Relaxed structures: Ge2SeS

In a sheet of Ge2SeS, every Ge atom was replaced by Cd, Sn or Pb. Each began in the structure of Ge2SeS, and the atoms and the in-plane lattice relaxed within its symmetry.

A sheet of Cd2SeS, unstable to distortion according to a learned potential, relaxed in LDA (GPAW):
8
Lattice="3.7193 3.718 0 -3.7479 3.7492 0 0 0 15.8814" pbc="T T F"
Se -1.646 2.807 6.215
S 2.088 2.792 6.566
Cd 0.228 0.932 6.734
Cd 0.214 4.666 6.903
Cd -1.646 2.807 8.978
Cd 2.088 2.791 9.147
S 0.228 0.933 9.315
Se 0.214 4.666 9.667

A sheet of Sn2SeS, relaxed in LDA (GPAW):
8
Lattice="4.181 4.0926 0 -4.1851 4.0981 0 0 0 15.8419" pbc="T T F"
Sn 0.355 1.084 6.549
Sn 0.37 5.042 6.536
Se -1.892 3.102 6.638
S 2.198 3.058 6.761
S 0.108 1.012 9.081
Se 0.198 5.148 9.204
Sn -1.72 2.996 9.306
Sn 2.446 3.13 9.293

A sheet of Pb2SeS, relaxed in LDA (GPAW):
8
Lattice="4.204 4.2032 0 -4.2044 4.2051 0 0 0 16.1212" pbc="T T F"
Pb 0.262 1.05 6.686
Se -1.847 3.159 6.666
Pb 0.275 5.241 6.681
S 2.353 3.163 6.798
S 0.251 1.061 9.323
Pb -1.827 3.139 9.441
Pb 2.364 3.152 9.436
Se 0.255 5.261 9.456

A sheet of Sn2SeS, held on the lattice of Ge2SeS, relaxed in LDA (GPAW):
8
Lattice="3.9769 3.8251 0 -3.9838 3.8333 0 0 0 15.555" pbc="T T F"
Sn 0.184 4.825 6.052
Sn 0.232 0.945 6.216
Se -1.714 2.854 6.824
S 2.276 2.862 6.761
Se 0.274 4.767 8.731
S 0.288 0.95 8.794
Sn 2.22 2.858 9.339
Sn -1.805 2.912 9.503
